Relaxed structures from a DFT study of interstitial Na in HfSiO4 (I41/amd)

They can include metastable forms and reference structures, such as a clean host or a free molecule. Learned potentials proposed many of the starting structures, and made any amorphous part.

A periodic cell (Hf16NaO64Si16, charge +1), relaxed in HSE06:
97
Lattice="6.5812 -6.5812 5.9708 6.5812 6.5812 5.9708 -6.5812 -6.5812 5.9708" pbc="T T T"
Na 1.647 0.202 1.513
O 1.22 -1.598 2.64
O -1.214 -1.684 2.657
Si 0.007 -1.627 3.73
Hf 3.333 1.684 3.74
O 3.293 -0.417 4.118
O 3.308 -2.836 4.152
O 0.037 -2.834 4.806
O -0.018 -0.401 4.792
Hf 0.033 -4.909 5.21
Si 3.291 -1.61 5.227
O 2.081 -4.921 5.647
O 4.481 -4.884 5.615
O -2.026 -4.821 5.573
O 2.081 1.657 5.607
O 4.501 1.667 5.644
O -4.477 -4.977 5.773
O 2.078 -1.614 6.299
O 4.506 -1.603 6.298
Si 3.292 -4.911 6.725
Si -3.139 -4.846 6.715
Hf 0.002 -1.622 6.718
Hf 6.584 -1.61 6.72
Si 3.276 1.664 6.712
Hf 6.476 4.863 6.695
O -0.01 -6.126 7.137
O 0.004 -3.698 7.139
O 6.522 -3.673 7.123
O 6.589 0.447 7.127
O 6.586 2.858 7.124
O 6.28 -6.088 7.155
O -2.982 -6.088 7.783
O 3.305 -6.125 7.8
O -3.228 -3.674 7.814
O 3.291 -3.698 7.799
O 3.275 0.456 7.796
O 3.267 2.876 7.791
Hf -3.178 -8.301 8.243
Hf 3.283 -8.204 8.226
Si 0.003 -4.912 8.211
Si 6.432 -4.843 8.222
Hf 3.292 -1.623 8.216
Si 6.587 1.648 8.209
O -1.173 -8.245 8.638
O 1.232 -8.193 8.628
O -1.21 -1.606 8.639
O 1.215 -1.613 8.637
O 5.365 -1.629 8.635
O 7.792 -1.622 8.626
O 7.769 -4.971 9.167
O -1.185 -4.882 9.322
O 1.215 -4.921 9.289
O 5.369 1.66 9.262
O 7.8 1.664 9.283
O 5.319 -4.818 9.363
Si 0.039 -8.213 9.714
Hf 3.262 -4.911 9.729
Si 0.004 -1.611 9.711
Si 6.582 -1.626 9.707
Hf 3.302 1.667 9.691
Hf 9.872 1.651 9.717
O 3.262 -9.425 10.128
O 3.303 -6.995 10.123
O 3.255 -2.833 10.131
O 9.845 -2.839 10.121
O 3.314 -0.401 10.142
O 9.869 -0.413 10.13
O 0.032 -9.421 10.786
O 0.007 -6.994 10.776
O -0.01 -2.836 10.785
O 6.614 -2.843 10.782
O -0.001 -0.417 10.818
O 6.574 -0.413 10.784
Hf -0.036 -11.478 11.198
Si 3.294 -8.207 11.201
Hf 0.006 -4.931 11.191
Hf 6.575 -4.916 11.216
Si 3.287 -1.625 11.207
Si 9.838 -1.631 11.193
O 2.076 -4.919 11.625
O 4.508 -4.923 11.645
O 2.083 -8.202 12.281
O 4.511 -8.208 12.273
O 4.509 -1.684 12.28
O 11.05 -1.663 12.27
O 2.076 -1.589 12.299
O 8.646 -1.611 12.28
Si 3.29 -4.935 12.699
Hf 6.593 -1.624 12.684
O 6.603 -6.125 13.111
O 6.61 -3.706 13.116
O 3.287 -6.134 13.782
O 3.291 -3.724 13.781
Hf 3.292 -8.192 14.183
Si 6.601 -4.917 14.195
O 5.376 -4.914 15.263
O 7.796 -4.925 15.301

A periodic cell (Hf16NaO64Si16, net moment 1 μB), relaxed in HSE06:
97
Lattice="6.5812 -6.5812 5.9708 6.5812 6.5812 5.9708 -6.5812 -6.5812 5.9708" pbc="T T T"
Na 1.648 0.169 1.504
O 1.212 -1.632 2.645
O -1.227 -1.679 2.676
Si 0.008 -1.635 3.728
Hf 3.334 1.679 3.734
O 3.29 -0.403 4.14
O 3.308 -2.844 4.174
O 0.032 -2.837 4.815
O -0.011 -0.405 4.795
Hf 0.031 -4.914 5.212
Si 3.291 -1.609 5.227
O 4.477 -4.878 5.608
O -2.03 -4.812 5.572
O 2.077 1.662 5.612
O 4.498 1.663 5.643
O 2.076 -4.922 5.653
O -4.478 -4.971 5.771
O 2.079 -1.613 6.304
O 4.505 -1.601 6.303
Si 3.293 -4.909 6.721
Si -3.143 -4.832 6.717
Hf 0.002 -1.623 6.718
Hf 6.587 -1.608 6.716
Si 3.277 1.664 6.711
Hf 6.487 4.869 6.708
O -0.008 -6.117 7.135
O 6.269 -6.05 7.148
O 0 -3.694 7.145
O 6.529 -3.652 7.13
O 6.59 0.427 7.137
O 6.582 2.819 7.117
O -2.972 -6.05 7.789
O 3.304 -6.118 7.802
O -3.234 -3.653 7.807
O 3.295 -3.694 7.793
O 3.274 0.455 7.795
O 3.269 2.872 7.793
Hf -3.191 -8.295 8.23
Hf 3.296 -8.202 8.21
Si 0.002 -4.909 8.215
Si 6.438 -4.831 8.22
Hf 3.293 -1.623 8.218
Si 6.585 1.636 8.209
O -1.139 -8.222 8.633
O 1.257 -8.191 8.636
O -1.21 -1.602 8.634
O 1.216 -1.612 8.632
O 5.361 -1.627 8.64
O 7.789 -1.622 8.63
O 7.772 -4.969 9.167
O -1.182 -4.877 9.329
O 1.22 -4.922 9.284
O 5.367 1.649 9.267
O 7.794 1.651 9.291
O 5.325 -4.811 9.365
Si 0.053 -8.205 9.713
Hf 3.264 -4.915 9.726
Si 0.004 -1.609 9.711
Si 6.579 -1.627 9.71
Hf 3.301 1.667 9.695
Hf 9.87 1.664 9.704
O 3.265 -9.429 10.13
O 3.307 -6.993 10.124
O 3.261 -2.837 10.122
O 9.838 -2.837 10.122
O 3.306 -0.405 10.141
O 9.855 -0.41 10.125
O 0.038 -9.419 10.785
O 0.021 -6.991 10.783
O -0.011 -2.844 10.763
O 6.611 -2.847 10.779
O 0.005 -0.403 10.797
O 6.569 -0.412 10.784
Hf -0.038 -11.483 11.203
Si 3.297 -8.208 11.198
Hf 0.007 -4.918 11.203
Hf 6.575 -4.916 11.213
Si 3.286 -1.634 11.209
Si 9.824 -1.624 11.195
O 2.082 -4.931 11.617
O 4.51 -4.933 11.641
O 2.086 -8.203 12.278
O 4.516 -8.208 12.268
O 4.522 -1.679 12.26
O 2.083 -1.628 12.293
O 8.62 -1.61 12.272
O 11.015 -1.642 12.275
Si 3.292 -4.946 12.698
Hf 6.58 -1.621 12.699
O 6.602 -6.126 13.113
O 6.608 -3.709 13.115
O 3.286 -6.155 13.771
O 3.294 -3.762 13.79
Hf 3.289 -8.19 14.19
Si 6.6 -4.917 14.197
O 5.379 -4.919 15.265
O 7.8 -4.92 15.295

A periodic cell (Hf16NaO64Si16, charge -1), relaxed in HSE06:
97
Lattice="6.5812 -6.5812 5.9708 6.5812 6.5812 5.9708 -6.5812 -6.5812 5.9708" pbc="T T T"
O -1.351 -1.724 2.437
O 1.225 -1.657 2.581
Hf 3.318 1.601 3.713
O 3.621 -2.937 4.092
O 3.473 -0.404 4.133
Si 1.072 -1.736 4.195
O 0.019 -2.814 4.878
O 0.378 -0.403 4.946
Si 3.105 -1.717 5.141
Hf 0.002 -4.893 5.221
O -4.506 -4.941 5.64
O -2.072 -4.944 5.626
O 2.087 -4.875 5.638
O 2.119 1.65 5.643
O 4.53 1.653 5.647
O 4.51 -5.008 5.652
O 4.409 -1.678 6.272
O 2.086 -1.69 6.539
Si -3.286 -4.943 6.7
Si 3.297 -4.95 6.717
Hf 6.451 -1.655 6.692
Si 3.325 1.613 6.718
Hf -0.005 -1.641 6.823
Hf 6.479 4.917 6.814
O 0.017 -6.133 7.117
O 6.613 -6.14 7.142
O 6.534 -3.723 7.149
O 6.608 2.821 7.109
O -0.035 -3.719 7.159
O 6.581 0.414 7.151
O -3.282 -6.155 7.77
O 3.246 -6.164 7.785
O 3.327 -3.761 7.826
O -3.264 -3.725 7.759
O 3.322 0.423 7.81
O 3.265 2.82 7.782
Hf 3.291 -8.282 8.097
Hf -3.245 -8.244 8.167
Si -0.011 -4.939 8.21
Si 6.592 -4.94 8.218
Hf 3.275 -1.657 8.22
Si 6.593 1.647 8.213
O 1.186 -8.253 8.601
O -1.189 -8.194 8.565
O 7.761 -1.655 8.624
O -1.261 -1.638 8.64
O 5.346 -1.645 8.623
O 1.166 -1.656 8.717
O 5.383 -5.035 9.308
O -1.211 -4.94 9.283
O 1.199 -4.923 9.284
O 7.809 -4.904 9.287
O 5.382 1.653 9.29
O 7.809 1.704 9.288
Si -0.015 -8.234 9.687
Hf 3.235 -4.921 9.684
Si 6.56 -1.632 9.698
Hf 3.299 1.639 9.697
Hf 9.906 1.658 9.68
Si -0.066 -1.651 9.76
O 3.242 -9.469 10.118
Na 5.173 -7.142 10.065
O 3.102 -7.033 10.126
O 3.292 -2.878 10.135
O 9.812 -2.877 10.056
O 3.273 -0.435 10.128
O 9.789 -0.435 10.068
O -0.027 -9.452 10.761
O -0.017 -7.023 10.769
O -0.066 -2.886 10.792
O 6.547 -2.854 10.77
O -0.055 -0.427 10.807
O 6.571 -0.414 10.765
Si 9.803 -1.661 11.115
Hf -0.004 -11.536 11.211
Si 3.157 -8.271 11.192
Hf 0 -4.938 11.208
Hf 6.663 -4.899 11.24
Si 3.253 -1.65 11.197
O 4.529 -5.046 11.578
O 2.09 -4.929 11.594
O 11.025 -1.66 12.139
O 4.457 -8.164 12.189
O 8.608 -1.674 12.211
O 4.496 -1.641 12.249
O 1.994 -8.289 12.296
O 2.06 -1.663 12.27
Si 3.313 -4.969 12.656
Hf 6.57 -1.624 12.686
O 6.581 -6.137 13.14
O 6.586 -3.725 13.105
O 3.268 -6.164 13.741
O 3.346 -3.742 13.707
Hf 3.229 -8.237 14.154
Si 6.594 -4.928 14.202
O 5.384 -4.977 15.262
O 7.805 -4.934 15.268

A periodic cell (Hf16NaO64Si16, charge +1), relaxed in DD-RSH-CAM:
97
Lattice="6.5812 -6.5812 5.9708 6.5812 6.5812 5.9708 -6.5812 -6.5812 5.9708" pbc="T T T"
Na 1.647 0.198 1.512
O 1.21 -1.59 2.64
O -1.208 -1.679 2.656
Si 0.006 -1.624 3.728
Hf 3.338 1.684 3.742
O 3.297 -0.426 4.123
O 3.31 -2.83 4.154
O 0.034 -2.825 4.803
O -0.018 -0.408 4.792
Hf 0.03 -4.908 5.211
Si 3.292 -1.612 5.228
O 2.085 -4.921 5.649
O 4.473 -4.888 5.618
O -2.035 -4.825 5.58
O 2.09 1.659 5.61
O 4.494 1.667 5.645
O -4.471 -4.978 5.778
O 2.086 -1.616 6.298
O 4.499 -1.606 6.298
Si 3.289 -4.911 6.725
Si -3.144 -4.846 6.718
Hf 0.002 -1.623 6.718
Hf 6.584 -1.61 6.722
Si 3.278 1.664 6.713
Hf 6.474 4.86 6.693
O -0.008 -6.119 7.139
O 0.004 -3.705 7.141
O 6.521 -3.677 7.124
O 6.589 0.455 7.129
O 6.583 2.851 7.125
O 6.3 -6.077 7.151
O -3.003 -6.078 7.786
O 3.303 -6.119 7.797
O -3.227 -3.678 7.812
O 3.291 -3.705 7.796
O 3.277 0.464 7.795
O 3.27 2.868 7.79
Hf -3.176 -8.304 8.245
Hf 3.281 -8.204 8.228
Si 0.006 -4.912 8.211
Si 6.437 -4.844 8.219
Hf 3.292 -1.623 8.217
Si 6.585 1.648 8.209
O -1.167 -8.244 8.639
O 1.224 -8.196 8.63
O -1.204 -1.608 8.639
O 1.208 -1.615 8.638
O 5.372 -1.628 8.637
O 7.785 -1.621 8.629
O 7.762 -4.973 9.163
O -1.177 -4.886 9.32
O 1.21 -4.921 9.288
O 5.376 1.66 9.263
O 7.791 1.664 9.281
O 5.327 -4.822 9.356
Si 0.038 -8.213 9.714
Hf 3.265 -4.909 9.727
Si 0.003 -1.613 9.709
Si 6.583 -1.625 9.707
Hf 9.87 1.648 9.718
Hf 3.302 1.666 9.692
O 3.265 -9.417 10.13
O 3.3 -7.001 10.125
O 3.258 -2.824 10.136
O 9.849 -2.833 10.123
O 3.313 -0.408 10.143
O 9.868 -0.422 10.132
O 0.028 -9.415 10.784
O 0.008 -7.003 10.775
O -0.012 -2.83 10.783
O 6.612 -2.835 10.779
O -0.004 -0.427 10.813
O 6.577 -0.42 10.783
Hf -0.039 -11.479 11.195
Si 3.294 -8.207 11.201
Hf 0.008 -4.935 11.19
Hf 6.574 -4.917 11.215
Si 3.288 -1.622 11.209
Si 9.84 -1.631 11.194
O 2.086 -4.918 11.626
O 4.501 -4.923 11.645
O 2.09 -8.201 12.279
O 4.504 -8.208 12.271
O 4.503 -1.679 12.28
O 11.044 -1.662 12.268
O 2.086 -1.583 12.299
O 8.653 -1.614 12.278
Si 3.292 -4.934 12.699
Hf 6.595 -1.623 12.681
O 6.601 -6.118 13.113
O 6.607 -3.713 13.117
O 3.288 -6.127 13.78
O 3.294 -3.73 13.781
Hf 3.292 -8.192 14.183
Si 6.599 -4.918 14.194
O 5.383 -4.914 15.262
O 7.788 -4.923 15.297

A periodic cell (Hf16NaO64Si16, net moment 1 μB), relaxed in DD-RSH-CAM:
97
Lattice="6.5812 -6.5812 5.9708 6.5812 6.5812 5.9708 -6.5812 -6.5812 5.9708" pbc="T T T"
Na 1.701 0.152 1.554
O 1.128 -1.655 2.612
O -1.253 -1.674 2.672
Si -0.026 -1.639 3.726
Hf 3.349 1.675 3.734
O 3.3 -2.842 4.202
O 3.285 -0.399 4.168
O 0.012 -2.829 4.816
O -0.017 -0.416 4.789
Hf 0.033 -4.914 5.214
Si 3.287 -1.607 5.237
O 2.087 -4.915 5.649
O 4.483 -4.895 5.623
O -2.035 -4.806 5.568
O 2.081 1.669 5.618
O 4.495 1.666 5.647
O -4.465 -4.971 5.773
O 2.082 -1.611 6.314
O 4.497 -1.6 6.311
Si 3.293 -4.909 6.718
Si -3.138 -4.811 6.716
Hf -0.002 -1.622 6.722
Hf 6.585 -1.613 6.722
Si 3.275 1.665 6.71
Hf 6.489 4.855 6.705
O 0.011 -6.105 7.129
O 6.339 -6.08 7.148
O -0.001 -3.699 7.147
O 6.525 -3.68 7.128
O 6.591 0.447 7.136
O 6.563 2.835 7.12
O 3.305 -6.113 7.793
O -2.943 -5.991 7.798
O 3.296 -3.704 7.79
O -3.238 -3.632 7.794
O 3.273 0.465 7.791
O 3.274 2.866 7.789
Hf -3.164 -8.3 8.246
Hf 3.281 -8.203 8.214
Si 0.01 -4.909 8.211
Si 6.459 -4.851 8.218
Hf 3.288 -1.621 8.217
Si 6.581 1.642 8.21
O -1.087 -8.183 8.623
O -1.204 -1.607 8.638
O 1.205 -1.616 8.645
O 5.369 -1.627 8.641
O 7.779 -1.625 8.632
O 1.268 -8.199 8.651
O 7.775 -4.968 9.169
O -1.159 -4.874 9.331
O 1.217 -4.92 9.28
O 5.339 -4.841 9.347
O 5.37 1.655 9.26
O 7.778 1.651 9.291
Si 0.066 -8.204 9.717
Hf 3.269 -4.914 9.722
Si -0.002 -1.612 9.714
Si 6.577 -1.629 9.711
Hf 3.3 1.668 9.692
Hf 9.87 1.675 9.696
O 3.265 -9.421 10.137
O 3.301 -7 10.127
O 3.262 -2.828 10.12
O 9.852 -2.831 10.128
O 3.306 -0.409 10.131
O 9.86 -0.414 10.133
O 0.032 -9.411 10.788
O 0.033 -7.002 10.792
O -0.02 -2.833 10.78
O 6.604 -2.844 10.774
O -0.016 -0.418 10.804
O 6.571 -0.422 10.783
Hf -0.034 -11.483 11.195
Si 3.292 -8.205 11.201
Hf 0.009 -4.933 11.192
Hf 6.575 -4.918 11.217
Si 3.274 -1.626 11.201
Si 9.837 -1.625 11.194
O 2.084 -4.939 11.609
O 4.495 -4.931 11.636
O 4.503 -1.673 12.245
O 2.04 -1.598 12.239
O 2.087 -8.202 12.275
O 4.506 -8.202 12.263
O 11.043 -1.652 12.265
O 8.646 -1.614 12.274
Si 3.282 -4.959 12.695
Hf 6.575 -1.62 12.703
O 6.598 -6.117 13.114
O 6.605 -3.714 13.116
O 3.288 -6.165 13.759
O 3.246 -3.8 13.787
Hf 3.289 -8.185 14.195
Si 6.596 -4.915 14.194
O 5.385 -4.917 15.262
O 7.788 -4.921 15.292

A periodic cell (Hf16NaO64Si16, charge -1), relaxed in DD-RSH-CAM:
97
Lattice="6.5812 -6.5812 5.9708 6.5812 6.5812 5.9708 -6.5812 -6.5812 5.9708" pbc="T T T"
O -1.367 -1.704 2.417
O 1.223 -1.657 2.594
Hf 3.32 1.6 3.71
O 3.602 -2.93 4.091
O 3.465 -0.408 4.129
Si 1.066 -1.729 4.201
O 0.044 -2.814 4.894
O 0.363 -0.412 4.952
Si 3.104 -1.711 5.14
Hf 0.004 -4.895 5.224
O -4.498 -4.941 5.641
O -2.078 -4.942 5.628
O 2.095 -4.881 5.639
O 2.123 1.646 5.645
O 4.521 1.652 5.649
O 4.503 -5.003 5.654
O 4.404 -1.677 6.268
O 2.095 -1.684 6.541
Si -3.286 -4.941 6.699
Si 3.297 -4.949 6.716
Hf 6.456 -1.656 6.691
Si 3.323 1.615 6.717
Hf 0.002 -1.643 6.832
Hf 6.475 4.918 6.818
O 0.014 -6.128 7.122
O 6.611 -6.133 7.143
O 6.602 2.815 7.116
O -0.031 -3.728 7.167
O 6.536 -3.731 7.152
O 6.577 0.421 7.152
O 3.245 -6.155 7.782
O -3.279 -6.147 7.766
O 3.324 -3.768 7.824
O -3.266 -3.732 7.756
O 3.322 0.433 7.808
O 3.265 2.817 7.778
Hf 3.283 -8.28 8.088
Hf -3.244 -8.244 8.165
Si -0.01 -4.942 8.214
Si 6.592 -4.942 8.219
Hf 3.278 -1.654 8.217
Si 6.591 1.645 8.215
O 1.176 -8.25 8.602
O -1.185 -8.199 8.567
O 7.755 -1.655 8.625
O -1.251 -1.64 8.645
O 5.355 -1.647 8.623
O 1.157 -1.656 8.72
O 5.392 -5.041 9.308
O -1.205 -4.944 9.284
O 1.193 -4.927 9.285
O 7.802 -4.909 9.287
O 5.389 1.652 9.291
O 7.801 1.697 9.286
Si -0.018 -8.235 9.687
Hf 3.233 -4.92 9.684
Si 6.561 -1.635 9.697
Hf 3.298 1.641 9.698
Hf 9.906 1.66 9.679
Si -0.065 -1.651 9.763
O 3.242 -9.463 10.118
Na 5.177 -7.147 10.055
O 3.123 -7.039 10.127
O 3.289 -2.871 10.135
O 9.809 -2.87 10.053
O 3.275 -0.442 10.129
O 9.791 -0.442 10.063
O -0.027 -9.444 10.76
O -0.017 -7.03 10.768
O -0.064 -2.88 10.793
O 6.551 -2.849 10.768
O -0.055 -0.433 10.806
O 6.57 -0.424 10.764
Si 9.801 -1.66 11.11
Hf -0.004 -11.538 11.213
Si 3.165 -8.27 11.189
Hf -0.002 -4.936 11.211
Hf 6.664 -4.9 11.242
Si 3.256 -1.65 11.196
O 4.521 -5.04 11.579
O 2.096 -4.931 11.595
O 11.012 -1.661 12.132
O 4.453 -8.168 12.188
O 8.612 -1.673 12.204
O 4.49 -1.643 12.248
O 2.006 -8.286 12.29
O 2.074 -1.662 12.27
Si 3.312 -4.969 12.655
Hf 6.57 -1.625 12.685
O 6.582 -6.13 13.146
O 6.59 -3.733 13.107
O 3.271 -6.157 13.737
O 3.344 -3.75 13.705
Hf 3.229 -8.237 14.151
Si 6.594 -4.928 14.204
O 5.39 -4.969 15.262
O 7.797 -4.933 15.268

A periodic cell (Hf16NaO64Si16, net moment 1 μB), relaxed in DD-RSH-CAM:
97
Lattice="6.5812 -6.5812 5.9708 6.5812 6.5812 5.9708 -6.5812 -6.5812 5.9708" pbc="T T T"
O 1.256 -1.776 2.583
O -1.174 -1.611 2.787
Si 0.153 -1.771 3.73
Hf 3.284 1.62 3.747
O 3.302 -0.477 4.143
O 3.29 -2.883 4.162
O 0.053 -2.949 4.809
O 0.347 -0.59 4.812
Hf -0.002 -4.977 5.239
Si 3.301 -1.672 5.225
O -2.093 -4.957 5.647
O 2.203 1.602 5.637
O -4.503 -4.954 5.655
O 2.086 -4.975 5.653
O 4.496 -4.965 5.66
O 4.559 1.617 5.665
O 2.132 -1.707 6.346
O 4.508 -1.661 6.295
Si -3.295 -4.952 6.726
Si 3.288 -4.97 6.728
Hf 0.059 -1.675 6.72
Hf 6.56 -1.668 6.736
Si 3.357 1.622 6.732
Hf 6.591 4.913 6.707
O -0.012 -6.168 7.148
O 6.597 -6.172 7.146
O -0.02 -3.75 7.142
O 6.552 -3.754 7.135
O 6.592 0.419 7.141
O 6.555 2.839 7.151
O -3.301 -6.159 7.797
O 3.274 -6.163 7.819
O -3.268 -3.737 7.789
O 3.271 -3.748 7.795
O 3.324 0.421 7.807
O 3.323 2.83 7.802
Hf 3.257 -8.26 8.21
Hf -3.258 -8.249 8.199
Si -0.035 -4.956 8.209
Si 6.565 -4.955 8.215
Hf 3.3 -1.648 8.207
Si 6.583 1.624 8.216
O 1.192 -8.268 8.608
O -1.204 -8.247 8.634
O -1.209 -1.669 8.604
O 1.204 -1.666 8.633
O 5.374 -1.642 8.623
O 7.786 -1.651 8.65
O -1.226 -4.967 9.288
O 5.331 -4.983 9.254
O 1.172 -4.929 9.28
O 7.794 -4.908 9.259
O 5.378 1.622 9.29
O 7.797 1.621 9.278
Si 0.003 -8.254 9.703
Hf 3.199 -4.855 9.691
Si -0.015 -1.665 9.695
Si 6.572 -1.623 9.709
Hf 3.294 1.613 9.708
Hf 9.87 1.622 9.707
O 3.234 -9.483 10.114
O 3.048 -7.083 10.134
O 9.895 -2.867 10.131
O 3.273 -2.835 10.105
O 9.888 -0.464 10.128
O 3.3 -0.447 10.121
Na 4.991 -6.733 10.51
O 0.005 -9.459 10.776
O 0.014 -7.049 10.778
O -0.017 -2.866 10.775
O 6.537 -2.781 10.802
O -0.017 -0.465 10.776
O 6.578 -0.416 10.774
Hf -0.002 -11.541 11.203
Si 3.168 -8.311 11.203
Hf -0.009 -4.959 11.2
Hf 6.708 -4.862 11.232
Si 9.886 -1.666 11.209
Si 3.291 -1.642 11.196
O 2.038 -4.908 11.628
O 4.419 -4.927 11.568
O 4.484 -8.194 12.155
O 2.079 -1.655 12.245
O 2.048 -8.321 12.332
O 4.487 -1.651 12.276
O 8.675 -1.663 12.277
O 11.079 -1.66 12.307
Si 3.265 -4.942 12.683
Hf 6.579 -1.675 12.681
O 6.576 -6.183 13.125
O 6.591 -3.739 13.158
O 3.274 -6.166 13.745
O 3.302 -3.752 13.771
Hf 3.284 -8.245 14.203
Si 6.578 -4.975 14.193
O 5.372 -4.969 15.27
O 7.787 -4.981 15.267

A periodic cell (Hf16NaO64Si16, atomic moments summing to 0.8 μB), relaxed in r2SCAN:
97
Lattice="6.5812 -6.5812 5.9708 6.5812 6.5812 5.9708 -6.5812 -6.5812 5.9708" pbc="T T T"
O 1.262 -1.766 2.572
O -1.194 -1.61 2.776
Si 0.148 -1.749 3.721
Hf 3.287 1.622 3.733
O 3.287 -2.892 4.148
O 3.278 -0.459 4.138
O 0.057 -2.931 4.814
O 0.317 -0.524 4.797
Hf -0.004 -4.974 5.226
Si 3.289 -1.672 5.22
O -4.519 -4.956 5.642
O -2.083 -4.96 5.631
O 2.073 -4.979 5.64
O 4.508 -4.967 5.638
O 2.142 1.645 5.637
O 4.546 1.611 5.639
O 2.102 -1.704 6.337
O 4.509 -1.661 6.291
Si -3.297 -4.955 6.714
Si 3.29 -4.972 6.717
Hf 0.04 -1.68 6.709
Hf 6.549 -1.667 6.728
Si 3.339 1.625 6.718
Hf 6.587 4.916 6.697
O -0.02 -6.175 7.128
O 6.593 -6.18 7.144
O -0.037 -3.738 7.126
O 6.55 -3.74 7.124
O 6.593 0.407 7.128
O 6.552 2.851 7.133
O -3.307 -6.174 7.789
O 3.289 -6.18 7.809
O -3.267 -3.73 7.785
O 3.273 -3.735 7.777
O 3.306 0.406 7.788
O 3.324 2.842 7.792
Hf 3.246 -8.262 8.207
Hf -3.262 -8.249 8.188
Si -0.053 -4.956 8.199
Si 6.572 -4.947 8.212
Hf 3.292 -1.661 8.206
Si 6.583 1.626 8.203
O 1.184 -8.285 8.58
O -1.223 -8.241 8.626
O -1.222 -1.66 8.583
O 1.206 -1.661 8.616
O 5.364 -1.654 8.62
O 7.799 -1.651 8.645
O -1.26 -4.97 9.278
O 5.362 -4.95 9.296
O 1.144 -4.938 9.281
O 7.808 -4.904 9.27
O 5.369 1.621 9.286
O 7.806 1.626 9.275
Si -0.002 -8.253 9.697
Hf 3.183 -4.868 9.682
Si -0.019 -1.663 9.686
Si 6.578 -1.638 9.704
Hf 3.29 1.608 9.692
Hf 9.87 1.623 9.697
O 3.23 -9.512 10.103
O 2.969 -7.105 10.119
O 9.893 -2.875 10.117
O 3.285 -2.829 10.09
O 9.888 -0.451 10.116
O 3.296 -0.427 10.109
Na 4.935 -6.747 10.438
O -0.001 -9.473 10.769
O 0.008 -7.041 10.779
O -0.025 -2.875 10.769
O 6.581 -2.829 10.798
O -0.021 -0.451 10.772
O 6.572 -0.428 10.779
Hf -0.003 -11.539 11.191
Si 3.139 -8.329 11.196
Hf -0.002 -4.959 11.184
Hf 6.684 -4.867 11.207
Si 9.887 -1.663 11.202
Si 3.289 -1.638 11.184
O 4.505 -4.953 11.591
O 2.059 -4.904 11.618
O 4.482 -8.189 12.139
O 2.068 -1.652 12.243
O 2.026 -8.347 12.344
O 4.503 -1.654 12.267
O 8.661 -1.663 12.273
O 11.089 -1.661 12.305
Si 3.295 -4.948 12.675
Hf 6.576 -1.661 12.681
O 6.579 -6.18 13.079
O 6.593 -3.735 13.112
O 3.274 -6.181 13.744
O 3.319 -3.741 13.763
Hf 3.28 -8.247 14.191
Si 6.577 -4.972 14.171
O 7.795 -4.979 15.248
O 5.36 -4.969 15.25
